Relaxed structures: Sb4Se3Te3

Sheets with different numbers of (001) layers were taken from layered Sb4Se3Te3, stacked as in the bulk. Indices refer to the conventional cell of the ordered crystal (Pm). Each sheet stands free in vacuum, and its atoms and in-plane lattice relaxed.

A sheet of Sb4Se3Te3 (Pm), 1 layer, relaxed in PBE+D3(BJ):
20
Lattice="4.1076 0 0 0 11.4666 0 0 0 24.6029" pbc="T T F"
Te 2.054 3.688 6.296
Te 0 0.526 7.295
Sb 0 5.422 7.451
Se 2.054 7.48 8.56
Sb 2.054 1.925 8.755
Sb 0 9.483 9.483
Se 0 4.294 9.798
Sb 2.054 6.275 10.912
Te 2.054 11.042 10.868
Se 0 8.019 11.767
Se 2.054 2.186 12.871
Te 0 5.22 13.564
Sb 0 0.442 13.704
Se 2.054 9.857 14.751
Sb 2.054 3.775 15.079
Sb 0 7.496 15.702
Te 0 1.704 16.265
Se 2.054 6.221 16.947
Sb 2.054 10.812 17.181
Te 0 9.05 18.289

A sheet of Sb4Se3Te3 (Pm), 2 layers, relaxed in PBE+D3(BJ):
40
Lattice="4.1099 0 0 0 11.5777 0 0 0 36.8998" pbc="T T F"
Te 2.055 3.681 6.3
Te 0 0.514 7.288
Sb 0 5.438 7.423
Se 2.055 7.504 8.531
Sb 2.055 1.906 8.747
Sb 0 9.537 9.459
Se 0 4.331 9.777
Te 2.055 11.1 10.83
Sb 2.055 6.301 10.874
Se 0 8.055 11.731
Se 2.055 2.205 12.837
Te 0 5.229 13.535
Sb 0 0.45 13.621
Se 2.055 10.049 14.729
Sb 2.055 3.811 15.047
Sb 0 7.719 15.494
Te 0 1.66 16.199
Se 2.055 6.414 16.74
Sb 2.055 11.012 17.184
Te 0 9.104 18.113
Te 2.055 3.667 18.804
Sb 0 5.581 19.716
Te 0 0.678 19.922
Se 2.055 7.53 20.875
Sb 2.055 2.153 21.347
Sb 0 9.605 21.817
Se 0 4.453 22.095
Te 2.055 11.094 23.249
Sb 2.055 6.365 23.251
Se 0 8.089 24.089
Se 2.055 2.185 25.191
Te 0 5.232 25.878
Sb 0 0.429 26.031
Se 2.055 9.979 27.06
Sb 2.055 3.789 27.386
Sb 0 7.553 27.979
Te 0 1.696 28.586
Se 2.055 6.286 29.223
Sb 2.055 10.906 29.498
Te 0 9.112 30.558
